Relaxed structures: Ga5AlSb6

Biaxial strain was applied to Ga5AlSb6 in the (001) plane. Positive strain is tensile. The atoms and the rest of the lattice relaxed, so that the only stress is the imposed one.

Ga5AlSb6 (C222), -1.5% biaxial strain in the (001) plane, relaxed in PBE (VASP):
{"group": "C222", "cell": {"a": 6.126, "b": 18.374, "c": 6.299}, "sites": [["Al", "2b", 0, 0.5, 0], ["Ga", "2d", 0, 0, 0.5], ["Ga", "4g", 0, 0.1666, 0], ["Ga", "4h", 0, 0.333, 0.5], ["Sb", "4k", 0.25, 0.25, 0.7506], ["Sb", "8l", 0.2498, 0.0834, 0.2506]]}

Ga5AlSb6 (C222), -3% biaxial strain in the (001) plane, relaxed in PBE (VASP):
{"group": "C222", "cell": {"a": 6.033, "b": 18.094, "c": 6.376}, "sites": [["Al", "2b", 0, 0.5, 0], ["Ga", "2d", 0, 0, 0.5], ["Ga", "4g", 0, 0.1665, 0], ["Ga", "4h", 0, 0.3329, 0.5], ["Sb", "4k", 0.25, 0.25, 0.7509], ["Sb", "8l", 0.2499, 0.0834, 0.2509]]}

Ga5AlSb6 (C222), -4.5% biaxial strain in the (001) plane, relaxed in PBE (VASP):
{"group": "C222", "cell": {"a": 5.94, "b": 17.814, "c": 6.455}, "sites": [["Al", "2b", 0, 0.5, 0], ["Ga", "2d", 0, 0, 0.5], ["Ga", "4g", 0, 0.1664, 0], ["Ga", "4h", 0, 0.3328, 0.5], ["Sb", "4k", 0.25, 0.25, 0.751], ["Sb", "8l", 0.25, 0.4166, 0.2511]]}

Ga5AlSb6 (C222), -4.5% biaxial strain in the (001) plane, other dimensions held, relaxed in PBE (VASP):
{"group": "C222", "cell": {"a": 5.94, "b": 17.814, "c": 6.221}, "sites": [["Al", "2b", 0, 0.5, 0], ["Ga", "2d", 0, 0, 0.5], ["Ga", "4g", 0, 0.1665, 0], ["Ga", "4h", 0, 0.3328, 0.5], ["Sb", "4k", 0.25, 0.25, 0.751], ["Sb", "8l", 0.2498, 0.0835, 0.2511]]}
